Relaxed structures: In7GaSe5S3

In In7GaSe5S3, one S atom in 12 (site 3 of 3) was replaced by P, Cl or Sb. All runs used one cell of 64 atoms, in which the atoms and the lattice relaxed.

In7GaSe5S3 (P3m1), relaxed in HSE06+D3(BJ):
{"group": "P3m1", "cell": {"a": 3.889, "c": 32.465}, "sites": [["Ga", "1b", "1/3", "2/3", 0.8311], ["In", "1a", 0, 0, 0.0772], ["In", "1a", 0, 0, 0.1622], ["In", "1a", 0, 0, 0.5857], ["In", "1a", 0, 0, 0.6709], ["In", "1b", "1/3", "2/3", 0.3351], ["In", "1b", "1/3", "2/3", 0.42], ["In", "1b", "1/3", "2/3", 0.9116], ["S", "1a", 0, 0, 0.803], ["S", "1a", 0, 0, 0.9463], ["S", "1b", "1/3", "2/3", 0.5509], ["Se", "1a", 0, 0, 0.2946], ["Se", "1a", 0, 0, 0.4605], ["Se", "1b", "1/3", "2/3", 0.0367], ["Se", "1b", "1/3", "2/3", 0.2028], ["Se", "1b", "1/3", "2/3", 0.7114]]}

P substituting for S (site 3 of 3) in In7GaSe5S3 (P3m1), 1 in 12, spin-polarized, relaxed in r2SCAN+D3(BJ):
{"group": "P3m1", "cell": {"a": 7.881, "c": 33.045}, "sites": [["Ga", "1a", 0, 0, 0.8308], ["Ga", "3d", 0, 0.5, 0.8307], ["In", "1a", 0, 0, 0.3366], ["In", "1a", 0, 0, 0.4206], ["In", "1a", 0, 0, 0.9103], ["In", "1b", "1/3", "2/3", 0.0774], ["In", "1b", "1/3", "2/3", 0.1616], ["In", "1b", "1/3", "2/3", 0.586], ["In", "1b", "1/3", "2/3", 0.6703], ["In", "3d", 0, 0.5, 0.9102], ["In", "3d", 0.3293, 0.1646, 0.5849], ["In", "3d", 0.3333, 0.1667, 0.0775], ["In", "3d", 0.3333, 0.1667, 0.1616], ["In", "3d", 0.3365, 0.1682, 0.6697], ["In", "3d", 0.5001, 0.0002, 0.4213], ["In", "3d", 0.5001, 0.0002, 0.3371], ["P", "1a", 0, 0, 0.5516], ["S", "1b", "1/3", "2/3", 0.8036], ["S", "1b", "1/3", "2/3", 0.9441], ["S", "3d", 0.3331, 0.1666, 0.8036], ["S", "3d", 0.3334, 0.1667, 0.9441], ["S", "3d", 0.5001, 0.0002, 0.5527], ["Se", "1a", 0, 0, 0.038], ["Se", "1a", 0, 0, 0.2013], ["Se", "1a", 0, 0, 0.7082], ["Se", "1b", "1/3", "2/3", 0.2975], ["Se", "1b", "1/3", "2/3", 0.4606], ["Se", "3d", 0.0001, 0.5, 0.2012], ["Se", "3d", 0.0002, 0.5001, 0.71], ["Se", "3d", 0.3319, 0.1659, 0.4606], ["Se", "3d", 0.334, 0.167, 0.2973], ["Se", "3d", 0.5, 0, 0.038]]}

P substituting for S (site 3 of 3) in In7GaSe5S3 (P3m1), 1 in 12, spin-polarized, relaxed in rVV10:
{"group": "P3m1", "cell": {"a": 8.055, "c": 32.933}, "sites": [["Ga", "1a", 0, 0, 0.83], ["Ga", "3d", 0.5, 0, 0.8299], ["In", "1a", 0, 0, 0.3353], ["In", "1a", 0, 0, 0.4211], ["In", "1a", 0, 0, 0.9113], ["In", "1b", "1/3", "2/3", 0.0763], ["In", "1b", "1/3", "2/3", 0.1622], ["In", "1b", "1/3", "2/3", 0.5858], ["In", "1b", "1/3", "2/3", 0.6719], ["In", "3d", 0, 0.5, 0.9113], ["In", "3d", 0.0001, 0.5001, 0.4219], ["In", "3d", 0.3251, 0.1626, 0.5842], ["In", "3d", 0.3333, 0.1667, 0.0763], ["In", "3d", 0.3333, 0.1667, 0.1623], ["In", "3d", 0.336, 0.168, 0.6709], ["In", "3d", 0.5, 0, 0.3359], ["P", "1a", 0, 0, 0.5488], ["S", "1b", "1/3", "2/3", 0.8024], ["S", "1b", "1/3", "2/3", 0.9457], ["S", "3d", 0.3331, 0.1665, 0.8024], ["S", "3d", 0.3334, 0.1667, 0.9457], ["S", "3d", 0.5002, 0.0004, 0.5522], ["Se", "1a", 0, 0, 0.036], ["Se", "1a", 0, 0, 0.2028], ["Se", "1a", 0, 0, 0.7104], ["Se", "1b", "1/3", "2/3", 0.2954], ["Se", "1b", "1/3", "2/3", 0.4621], ["Se", "3d", 0.0001, 0.5001, 0.2027], ["Se", "3d", 0.3318, 0.1659, 0.4619], ["Se", "3d", 0.3341, 0.167, 0.2952], ["Se", "3d", 0.5, 0, 0.036], ["Se", "3d", 0.5001, 0.0003, 0.712]]}

P substituting for S (site 3 of 3) in In7GaSe5S3 (P3m1), 1 in 12, spin-polarized, relaxed in HSE06+D3(BJ):
{"group": "P3m1", "cell": {"a": 7.801, "c": 32.264}, "sites": [["Ga", "1a", 0, 0, 0.8303], ["Ga", "3d", 0, 0.5, 0.8302], ["In", "1a", 0, 0, 0.3354], ["In", "1a", 0, 0, 0.4206], ["In", "1a", 0, 0, 0.9113], ["In", "1b", "1/3", "2/3", 0.0772], ["In", "1b", "1/3", "2/3", 0.1627], ["In", "1b", "1/3", "2/3", 0.5848], ["In", "1b", "1/3", "2/3", 0.6705], ["In", "3d", 0, 0.5, 0.9112], ["In", "3d", 0.3309, 0.1655, 0.5839], ["In", "3d", 0.3333, 0.1667, 0.0772], ["In", "3d", 0.3334, 0.1667, 0.1627], ["In", "3d", 0.3362, 0.1681, 0.67], ["In", "3d", 0.5002, 0.0003, 0.4218], ["In", "3d", 0.5002, 0.0004, 0.3362], ["P", "1a", 0, 0, 0.55], ["S", "1b", "1/3", "2/3", 0.8022], ["S", "1b", "1/3", "2/3", 0.9459], ["S", "3d", 0.3331, 0.1666, 0.8023], ["S", "3d", 0.3334, 0.1667, 0.9459], ["S", "3d", 0.5, 0.0001, 0.5507], ["Se", "1a", 0, 0, 0.0367], ["Se", "1a", 0, 0, 0.2033], ["Se", "1a", 0, 0, 0.7096], ["Se", "1b", "1/3", "2/3", 0.2958], ["Se", "1b", "1/3", "2/3", 0.462], ["Se", "3d", 0.0001, 0.5001, 0.2033], ["Se", "3d", 0.0003, 0.5001, 0.7112], ["Se", "3d", 0.3309, 0.1655, 0.462], ["Se", "3d", 0.3344, 0.1672, 0.2953], ["Se", "3d", 0.5, 0, 0.0367]]}

Cl substituting for S (site 3 of 3) in In7GaSe5S3 (P3m1), 1 in 12, spin-polarized, relaxed in r2SCAN+D3(BJ):
{"group": "P3m1", "cell": {"a": 7.872, "c": 33.267}, "sites": [["Cl", "1a", 0, 0, 0.5502], ["Ga", "1a", 0, 0, 0.8317], ["Ga", "3d", 0.5002, 0.0003, 0.832], ["In", "1a", 0, 0, 0.3352], ["In", "1a", 0, 0, 0.4188], ["In", "1a", 0, 0, 0.9107], ["In", "1b", "1/3", "2/3", 0.0772], ["In", "1b", "1/3", "2/3", 0.1608], ["In", "1b", "1/3", "2/3", 0.5865], ["In", "1b", "1/3", "2/3", 0.6705], ["In", "3d", 0.0001, 0.5001, 0.3354], ["In", "3d", 0.0002, 0.5001, 0.419], ["In", "3d", 0.3333, 0.1667, 0.0772], ["In", "3d", 0.3333, 0.1667, 0.1608], ["In", "3d", 0.3393, 0.1697, 0.6723], ["In", "3d", 0.3529, 0.1764, 0.5889], ["In", "3d", 0.5001, 0.0002, 0.9109], ["S", "1b", "1/3", "2/3", 0.8049], ["S", "1b", "1/3", "2/3", 0.9445], ["S", "3d", 0.3331, 0.1665, 0.9446], ["S", "3d", 0.3335, 0.1668, 0.8046], ["S", "3d", 0.5002, 0.0005, 0.5522], ["Se", "1a", 0, 0, 0.0379], ["Se", "1a", 0, 0, 0.2004], ["Se", "1a", 0, 0, 0.7094], ["Se", "1b", "1/3", "2/3", 0.296], ["Se", "1b", "1/3", "2/3", 0.4587], ["Se", "3d", 0, 0.5, 0.2004], ["Se", "3d", 0.0048, 0.5024, 0.7114], ["Se", "3d", 0.3331, 0.1666, 0.4585], ["Se", "3d", 0.3336, 0.1668, 0.296], ["Se", "3d", 0.5, 0, 0.0379]]}

Cl substituting for S (site 3 of 3) in In7GaSe5S3 (P3m1), 1 in 12, spin-polarized, relaxed in rVV10:
{"group": "P3m1", "cell": {"a": 8.05, "c": 33.14}, "sites": [["Cl", "1a", 0, 0, 0.5476], ["Ga", "1a", 0, 0, 0.8309], ["Ga", "3d", 0.5002, 0.0004, 0.8313], ["In", "1a", 0, 0, 0.3344], ["In", "1a", 0, 0, 0.4198], ["In", "1a", 0, 0, 0.9118], ["In", "1b", "1/3", "2/3", 0.0763], ["In", "1b", "1/3", "2/3", 0.1618], ["In", "1b", "1/3", "2/3", 0.5854], ["In", "1b", "1/3", "2/3", 0.6712], ["In", "3d", 0.0004, 0.5002, 0.4199], ["In", "3d", 0.0004, 0.5002, 0.3344], ["In", "3d", 0.3333, 0.1667, 0.0763], ["In", "3d", 0.3333, 0.1667, 0.1617], ["In", "3d", 0.3388, 0.1694, 0.6733], ["In", "3d", 0.3476, 0.1738, 0.5874], ["In", "3d", 0.5002, 0.0003, 0.912], ["S", "1b", "1/3", "2/3", 0.8037], ["S", "1b", "1/3", "2/3", 0.9459], ["S", "3d", 0.333, 0.1665, 0.946], ["S", "3d", 0.3337, 0.1669, 0.8033], ["S", "3d", 0.5006, 0.0013, 0.5508], ["Se", "1a", 0, 0, 0.0362], ["Se", "1a", 0, 0, 0.2021], ["Se", "1a", 0, 0, 0.7111], ["Se", "1b", "1/3", "2/3", 0.2941], ["Se", "1b", "1/3", "2/3", 0.4604], ["Se", "3d", 0.0051, 0.5026, 0.7131], ["Se", "3d", 0.3335, 0.1668, 0.2943], ["Se", "3d", 0.3336, 0.1668, 0.4601], ["Se", "3d", 0.5, 0, 0.0362], ["Se", "3d", 0.5, 0, 0.2021]]}

Sb substituting for S (site 3 of 3) in In7GaSe5S3 (P3m1), 1 in 12, spin-polarized, relaxed in r2SCAN+D3(BJ):
{"group": "P3m1", "cell": {"a": 7.907, "c": 33.159}, "sites": [["Ga", "1a", 0, 0, 0.8318], ["Ga", "3d", 0.5, 0, 0.8317], ["In", "1a", 0, 0, 0.3346], ["In", "1a", 0, 0, 0.4183], ["In", "1a", 0, 0, 0.911], ["In", "1b", "1/3", "2/3", 0.077], ["In", "1b", "1/3", "2/3", 0.1609], ["In", "1b", "1/3", "2/3", 0.5877], ["In", "1b", "1/3", "2/3", 0.6719], ["In", "3d", 0.0005, 0.5003, 0.3354], ["In", "3d", 0.0015, 0.5008, 0.4194], ["In", "3d", 0.3333, 0.1667, 0.077], ["In", "3d", 0.3334, 0.1667, 0.1609], ["In", "3d", 0.3376, 0.1688, 0.6721], ["In", "3d", 0.3383, 0.1691, 0.5878], ["In", "3d", 0.5, 0, 0.9109], ["S", "1b", "1/3", "2/3", 0.8049], ["S", "1b", "1/3", "2/3", 0.9445], ["S", "3d", 0.3331, 0.1666, 0.8049], ["S", "3d", 0.3334, 0.1667, 0.9445], ["S", "3d", 0.5001, 0.0002, 0.5547], ["Sb", "1a", 0, 0, 0.544], ["Se", "1a", 0, 0, 0.0379], ["Se", "1a", 0, 0, 0.2002], ["Se", "1a", 0, 0, 0.7098], ["Se", "1b", "1/3", "2/3", 0.2959], ["Se", "1b", "1/3", "2/3", 0.4591], ["Se", "3d", 0, 0.5, 0.0379], ["Se", "3d", 0, 0.5, 0.2002], ["Se", "3d", 0.0016, 0.5008, 0.7119], ["Se", "3d", 0.3321, 0.166, 0.4581], ["Se", "3d", 0.3345, 0.1672, 0.296]]}

Sb substituting for S (site 3 of 3) in In7GaSe5S3 (P3m1), 1 in 12, spin-polarized, relaxed in rVV10:
{"group": "P3m1", "cell": {"a": 8.088, "c": 33.046}, "sites": [["Ga", "1a", 0, 0, 0.8312], ["Ga", "3d", 0.5, 0, 0.8311], ["In", "1a", 0, 0, 0.3325], ["In", "1a", 0, 0, 0.4179], ["In", "1a", 0, 0, 0.9122], ["In", "1b", "1/3", "2/3", 0.0757], ["In", "1b", "1/3", "2/3", 0.1614], ["In", "1b", "1/3", "2/3", 0.5875], ["In", "1b", "1/3", "2/3", 0.6735], ["In", "3d", 0, 0.5, 0.9122], ["In", "3d", 0.0009, 0.5004, 0.334], ["In", "3d", 0.0018, 0.5009, 0.4199], ["In", "3d", 0.3333, 0.1667, 0.1616], ["In", "3d", 0.3334, 0.1667, 0.0758], ["In", "3d", 0.335, 0.1675, 0.5873], ["In", "3d", 0.3372, 0.1686, 0.6735], ["S", "1b", "1/3", "2/3", 0.804], ["S", "1b", "1/3", "2/3", 0.9462], ["S", "3d", 0.3331, 0.1666, 0.804], ["S", "3d", 0.3334, 0.1667, 0.9462], ["S", "3d", 0.5002, 0.0005, 0.5543], ["Sb", "1a", 0, 0, 0.5416], ["Se", "1a", 0, 0, 0.036], ["Se", "1a", 0, 0, 0.2017], ["Se", "1a", 0, 0, 0.7121], ["Se", "1b", "1/3", "2/3", 0.2936], ["Se", "1b", "1/3", "2/3", 0.4605], ["Se", "3d", 0.0002, 0.5001, 0.2016], ["Se", "3d", 0.0016, 0.5008, 0.7141], ["Se", "3d", 0.3312, 0.1656, 0.4591], ["Se", "3d", 0.3353, 0.1676, 0.2936], ["Se", "3d", 0.5001, 0.0002, 0.036]]}

Sb substituting for S (site 3 of 3) in In7GaSe5S3 (P3m1), 1 in 12, spin-polarized, relaxed in HSE06+D3(BJ):
{"group": "P3m1", "cell": {"a": 7.824, "c": 32.359}, "sites": [["Ga", "1a", 0, 0, 0.8311], ["Ga", "3d", 0.5, 0, 0.8311], ["In", "1a", 0, 0, 0.3335], ["In", "1a", 0, 0, 0.4184], ["In", "1a", 0, 0, 0.9119], ["In", "1b", "1/3", "2/3", 0.0768], ["In", "1b", "1/3", "2/3", 0.1621], ["In", "1b", "1/3", "2/3", 0.5859], ["In", "1b", "1/3", "2/3", 0.6715], ["In", "3d", 0.0005, 0.5002, 0.3348], ["In", "3d", 0.0015, 0.5007, 0.4202], ["In", "3d", 0.3333, 0.1667, 0.0769], ["In", "3d", 0.3335, 0.1667, 0.1621], ["In", "3d", 0.3379, 0.169, 0.6722], ["In", "3d", 0.3412, 0.1706, 0.5867], ["In", "3d", 0.5, 0, 0.9119], ["S", "1b", "1/3", "2/3", 0.8035], ["S", "1b", "1/3", "2/3", 0.9463], ["S", "3d", 0.3332, 0.1666, 0.8035], ["S", "3d", 0.3334, 0.1667, 0.9463], ["S", "3d", 0.5001, 0.0003, 0.552], ["Sb", "1a", 0, 0, 0.5426], ["Se", "1a", 0, 0, 0.0368], ["Se", "1a", 0, 0, 0.2024], ["Se", "1a", 0, 0, 0.7108], ["Se", "1b", "1/3", "2/3", 0.2943], ["Se", "1b", "1/3", "2/3", 0.4608], ["Se", "3d", 0.0002, 0.5001, 0.2025], ["Se", "3d", 0.0024, 0.5012, 0.7129], ["Se", "3d", 0.3311, 0.1656, 0.4598], ["Se", "3d", 0.3352, 0.1676, 0.2942], ["Se", "3d", 0.5, 0.0001, 0.0367]]}
